Relaxed structures: Cd3Dy

A uniaxial stress strained Cd3Dy along [110]. Positive strain is tensile. The atoms and the rest of the lattice relaxed, so that the only stress is the imposed one.

Cd3Dy (I4/mmm), -2.4% uniaxial strain along [110], spin-polarized, relaxed in PBEsol (VASP):
{"group": "Fmmm", "cell": {"a": 6.935, "b": 7.117, "c": 7.152}, "sites": [["Cd", "4b", 0, 0, 0.5], ["Cd", "8f", 0.25, 0.25, 0.25], ["Dy", "4a", 0, 0, 0]]}

Cd3Dy (I4/mmm), -1.2% uniaxial strain along [110], spin-polarized, relaxed in PBEsol (VASP):
{"group": "Fmmm", "cell": {"a": 7.02, "b": 7.044, "c": 7.166}, "sites": [["Cd", "4b", 0, 0, 0.5], ["Cd", "8f", 0.25, 0.25, 0.25], ["Dy", "4a", 0, 0, 0]]}

Cd3Dy (I4/mmm), +1.2% uniaxial strain along [110], spin-polarized, relaxed in PBEsol (VASP):
{"group": "Fmmm", "cell": {"a": 7.003, "b": 7.057, "c": 7.191}, "sites": [["Cd", "4b", 0, 0, 0.5], ["Cd", "8f", 0.25, 0.25, 0.25], ["Dy", "4a", 0, 0, 0]]}

Cd3Dy (I4/mmm), +2.4% uniaxial strain along [110], spin-polarized, relaxed in PBEsol (VASP):
{"group": "Fmmm", "cell": {"a": 6.975, "b": 7.025, "c": 7.276}, "sites": [["Cd", "4b", 0, 0, 0.5], ["Cd", "8f", 0.25, 0.25, 0.25], ["Dy", "4a", 0, 0, 0]]}

Cd3Dy (I4/mmm), +2.4% uniaxial strain along [110], other dimensions held, spin-polarized, relaxed in PBEsol (VASP):
{"group": "Fmmm", "cell": {"a": 7.018, "b": 7.106, "c": 7.276}, "sites": [["Cd", "4b", 0, 0, 0.5], ["Cd", "8f", 0.25, 0.25, 0.25], ["Dy", "4a", 0, 0, 0]]}
